Relaxed structures: ZnAl2SnN4

In ZnAl2SnN4, every Sn atom was replaced by Si, Ge or Zr. Each began in the structure of ZnAl2SnN4, and the atoms and the lattice relaxed within its symmetry.

ZnAl2SiN4 (Pm), relaxed in PBEsol (Quantum ESPRESSO):
{"group": "Pm", "cell": {"a": 4.997, "b": 3.059, "c": 5.456, "beta": 90.3}, "sites": [["Al", "1a", 0.4923, 0, 0.3316], ["Al", "1b", 0.5042, 0.5, 0.8343], ["N", "1a", 0.4063, 0, 0.0042], ["N", "1a", 0.8812, 0, 0.3608], ["N", "1b", 0.3543, 0.5, 0.5004], ["N", "1b", 0.8743, 0.5, 0.7975], ["Si", "1b", 0.9978, 0.5, 0.5086], ["Zn", "1a", 0.0065, 0, 0.9959]]}

ZnAl2GeN4 (Pm), relaxed in PBEsol (Quantum ESPRESSO):
{"group": "Pm", "cell": {"a": 5.099, "b": 3.122, "c": 5.499, "beta": 90.03}, "sites": [["Al", "1a", 0.4935, 0, 0.3279], ["Al", "1b", 0.5036, 0.5, 0.8379], ["Ge", "1b", 0.9976, 0.5, 0.5087], ["N", "1a", 0.4022, 0, 0.0021], ["N", "1a", 0.8719, 0, 0.3474], ["N", "1b", 0.3704, 0.5, 0.4999], ["N", "1b", 0.8691, 0.5, 0.814], ["Zn", "1a", 0.0085, 0, 0.9954]]}

ZnAl2GeN4 (Pm), held on the lattice of ZnAl2SnN4, relaxed in PBEsol (Quantum ESPRESSO):
{"group": "Pm", "cell": {"a": 5.279, "b": 3.238, "c": 5.58, "beta": 90.01}, "sites": [["Al", "1a", 0.4928, 0, 0.3286], ["Al", "1b", 0.5061, 0.5, 0.839], ["Ge", "1b", 0.9971, 0.5, 0.5095], ["N", "1a", 0.4041, 0, 0.0002], ["N", "1a", 0.8706, 0, 0.3505], ["N", "1b", 0.3676, 0.5, 0.4985], ["N", "1b", 0.8689, 0.5, 0.815], ["Zn", "1a", 0.0096, 0, 0.9921]]}
